Tetragonal SrAuSi from first principles

This crystal was derived from SrAgSi (I-4m2) by replacing Ag by Au.

We optimised the atoms and lattice with plane-wave r2SCAN in our DFT code, keeping the symmetry. For comparison we relaxed it with the hybrid HSE06 (our DFT code).

Computing times, on virtual CPUs of a shared AMD EPYC server
Method | k-points | One run
r2SCAN (our DFT code) | 8×8×8 | 76 s on 1 CPU
r2SCAN+D3(BJ) (VASP) | 8×8×8 | not given
TM (VASP) | 8×8×8 | not given
HSE12s (our DFT code) | 7×7×7 | 74 s on 6 CPUs
HSE06 (our DFT code) | 7×7×7 | 64 s on 6 CPUs
One run is the wall time to compute the 6-atom cell from scratch, at fixed geometry with those k-points, plus any analysis of its bands, orbitals and charges, which differs between methods.

The plasma energy is the unscreened one, from the bands' slopes on the Fermi surface, which was sampled on a fine grid of its own, and not on the k-mesh. It is not the plasmon's energy, which is shifted by transitions between bands. Among metals that have been measured, Drude fits to optical data mostly come within 10% of such values for simple and noble metals. They are up to about 40% lower for transition metals and their compounds, and lower still for strongly correlated ones. The mean over directions is a root mean square. Spin-orbit coupling can matter with Au: in tests on metals with 5d elements, it lowered the plasma energy by 5% typically and 17% at most. The resistivity is only the part that phonons cause in a perfect, ordered crystal, by the Boltzmann equation with harmonic phonons and no thermal expansion. In tests, half of 74 compounds measured 1.1 to 2 times r2SCAN's value, or 1.2 to 2.1 times PBEsol's, in part from their defects. A quarter measured more, carbides often several times as much, and a few about a third less than was computed. Spin-orbit coupling is left out, and can matter with Au: in tests with Ta, W, Re, Ir and Pt, leaving it out put the resistivity 4 to 36% low. With a mean free path under about 3 nm a real metal's resistivity begins to saturate. That is left out, and may be why PBEsol puts titanium's and vanadium's about 25% high. Vanadium's is 60% high in r2SCAN, which makes its coupling too strong. The mean over directions is the inverse of the mean conductivity, and is near a polycrystal's value. HSE06 tends to make a metal's bands too wide and its moments too large, so a GGA is often nearer to measurement.

The crystal is tetragonal (I-4m2). Its primitive cell in JSON:
{"lattice_angstrom": [[0.0, -4.4044, 0.0], [-4.4044, 0.0, 0.0], [2.2022, -2.2022, -7.5388]], "species": ["Si", "Si", "Sr", "Sr", "Au", "Au"], "fractional": [[0.672, 0.828, 0.656], [0.828, 0.672, 0.344], [0.0, 0.0, 0.0], [0.25, 0.25, 0.5], [0.4073, 0.5927, 0.1853], [0.5927, 0.4073, 0.8147]]}

At 0 K, r2SCAN finds no imaginary vibration in a supercell of 162 atoms.

Formation energy (eV/atom): r2SCAN gives −0.672, HSE06 gives −0.573
Volume per atom (Å³): r2SCAN gives 24.37, HSE06 gives 24.59
Resistivity from phonons at 300 K (mean over directions), in μΩ cm: r2SCAN gives 103.9
Drude plasma energy (mean over directions), in eV: r2SCAN gives 2.99

It has no band gap in r2SCAN. It has none in HSE12s or HSE06 either.